Relaxed structures: HfZrGe2O8

One point defect at a time was put into HfZrGe2O8: Ge vacancy (site 1 of 2); Ge vacancy (site 2 of 2); O interstitial. The perfect cell has 24 atoms. Its lattice was held, and the atoms relaxed.

A neutral Ge vacancy (site 2 of 2) in HfZrGe2O8 (I-4), 24-atom cell, spin-polarized, relaxed in r2SCAN:
23
Lattice="-2.4315 2.4315 -5.2788 2.4315 -2.4315 -5.2788 -4.863 -4.863 0" pbc="T T T"
O -3.488 -3.352 -8.856
O -1.296 -1.628 -8.799
Hf -2.431 -4.863 -7.865
Ge 0 -2.431 -7.91
O -5.802 -3.786 -6.99
O -0.802 -3.736 -7.034
O -3.924 -1.077 -6.99
O 0.802 -1.127 -7.034
O -1.7 -1.193 -6.176
O -3.285 -3.788 -6.146
Ge -2.445 -7.19 -5.277
Ge -2.418 -2.536 -5.277
Zr -4.811 -0.023 -5.277
Zr -0.052 0.023 -5.277
O -1.081 -3.286 -4.422
O -6.047 -3.16 -4.369
O -3.679 -1.703 -4.369
O 1.081 -1.577 -4.422
O -3.806 -3.942 -3.577
O -1.136 -0.804 -3.521
Hf 0 -2.431 -2.697
O -4.009 -3.507 -0.868
O -0.731 -1.238 -0.897

A neutral Ge vacancy (site 2 of 2) in HfZrGe2O8 (I-4), 24-atom cell, spin-polarized, relaxed in PBEsol:
23
Lattice="-2.43 2.43 -5.2548 2.43 -2.43 -5.2548 -4.8599 -4.8599 0" pbc="T T T"
O -3.466 -3.382 -8.879
O -1.298 -1.623 -8.766
Hf -2.43 -4.86 -7.857
Ge 0 -2.43 -7.867
O -0.811 -3.735 -6.983
O 0.811 -1.124 -6.983
O -5.832 -3.808 -6.912
O -3.888 -1.052 -6.912
O -3.299 -3.788 -6.156
O -1.68 -1.218 -6.147
Zr -4.8 -0.041 -5.256
Zr -0.06 0.041 -5.256
Ge -2.446 -7.151 -5.25
Ge -2.414 -2.569 -5.25
O -1.07 -3.307 -4.384
O 1.07 -1.553 -4.384
O -6.074 -3.173 -4.331
O -3.646 -1.687 -4.331
O -3.823 -3.908 -3.624
O -1.132 -0.807 -3.511
Hf 0 -2.43 -2.66
O -3.991 -3.502 -0.901
O -0.75 -1.212 -0.892

A neutral O interstitial in HfZrGe2O8 (I-4), 24-atom cell, relaxed in r2SCAN:
25
Lattice="-2.4315 2.4315 -5.2788 2.4315 -2.4315 -5.2788 -4.863 -4.863 0" pbc="T T T"
O -3.6 -3.296 -8.837
O -1.467 -1.537 -8.805
Ge -4.855 -2.445 -7.934
Ge -0.437 -2.276 -7.621
O -5.736 -3.742 -7.113
O -4.038 -1.137 -7.077
O 0.754 -1.09 -7.101
O -1.012 -3.823 -7.029
O -3.327 -3.694 -6.23
O -1.563 -1.277 -6.238
Zr -0.092 -4.878 -5.32
Zr -4.794 -4.813 -5.35
Ge -2.527 -2.461 -5.232
O -6.014 -3.281 -4.498
O -1.112 -3.179 -4.468
O -3.854 -1.59 -4.482
O 1.151 -1.601 -4.508
O -3.507 -3.879 -3.665
O -1.75 -0.885 -3.43
O -0.423 -0.368 -3.283
Hf -4.93 -2.535 -2.731
Hf -0.107 -2.361 -2.694
O -4.085 -3.632 -0.993
O -0.889 -1.363 -0.885
Ge -0.028 -0.049 -0.076

A neutral O interstitial in HfZrGe2O8 (I-4), 24-atom cell, relaxed in PBEsol:
25
Lattice="-2.43 2.43 -5.2548 2.43 -2.43 -5.2548 -4.8599 -4.8599 0" pbc="T T T"
O -3.599 -3.304 -8.814
O -1.465 -1.528 -8.782
Ge -4.852 -2.447 -7.893
Ge -0.443 -2.276 -7.583
O -5.743 -3.747 -7.067
O 0.758 -1.088 -7.056
O -1.016 -3.834 -6.992
O -4.03 -1.132 -7.034
O -3.34 -3.692 -6.226
O -1.561 -1.27 -6.214
Zr -0.092 -4.876 -5.297
Zr -4.795 -4.81 -5.324
Ge -2.532 -2.469 -5.202
O -6.008 -3.288 -4.471
O 1.145 -1.588 -4.473
O -1.098 -3.182 -4.447
O -3.854 -1.578 -4.445
O -3.498 -3.866 -3.671
O -1.73 -0.887 -3.415
O -0.41 -0.35 -3.257
Hf -4.932 -2.538 -2.72
Hf -0.107 -2.356 -2.682
O -4.072 -3.631 -1.003
O -0.9 -1.366 -0.887
Ge -0.032 -0.048 -0.075
